Computed properties of Gd2SeTe (R-3m)

This crystal was derived from Gd2SeS (R-3m; itself made from GdS by substitution) by replacing S by Te.

Method
PBEsol: plane-wave DFT (VASP), gave the structure
SevenNet-l3i5: machine-learned potential, relaxed for itself
r2SCAN: meta-GGA DFT (VASP), at the PBEsol geometry

Computing times, on virtual CPUs of a shared server
Method | k-points | One run
PBEsol (VASP) | 10×10×10 | 3.4 min on 16 CPUs
r2SCAN (VASP) | 10×10×10 | 11 min on 6 CPUs
SevenNet-l3i5 | n/a | under 1 s on 1 CPU
One run is the wall time to compute the 4-atom cell from scratch, at fixed geometry with those k-points, plus any analysis of its bands, orbitals and charges, which differs between methods.

The density of states is a broadened average over interpolated bands, and can be 20% or more from the value at the Fermi level itself. PBEsol: Without U the 4f levels lie too near the Fermi level. r2SCAN: Without U the 4f levels lie too near the Fermi level. The Fermi velocity is from interpolated bands, which at times puts it 10 to 20% too low. Bulk Gd2SeTe was computed with one antiparallel order, which can lower its symmetry. At its relaxed geometry under PBEsol, the parallel order ends about 30 meV per magnetic atom higher, and no other order was tried.

Properties
Formation energy (eV/atom): PBEsol gives −1.710, SevenNet-l3i5 gives −1.640
Volume per atom (Å³): PBEsol gives 26.37, SevenNet-l3i5 gives 27.64
Bulk modulus (GPa): SevenNet-l3i5 gives 60
Density of states at E_F (states/eV per atom): PBEsol gives 0.95, r2SCAN gives 0.50
Mean Fermi velocity (10⁵ m/s): PBEsol gives 2.1, r2SCAN gives 4.0

It has no band gap in PBEsol, and the states at the Fermi level are mainly Gd f.

Stability
At 0 K, SevenNet-l3i5 finds no imaginary vibration in a supercell of 16 atoms.

Structure
The crystal is trigonal (R-3m). Its primitive cell in extended XYZ format, in Å:
4
Lattice="2.0912 3.6222 0 -2.0912 3.6222 0 0 -2.4148 6.9627" pbc="T T T"
Te 0 0 0
Se 0 2.415 3.481
Gd 0 0 5.031
Gd 0 4.83 1.932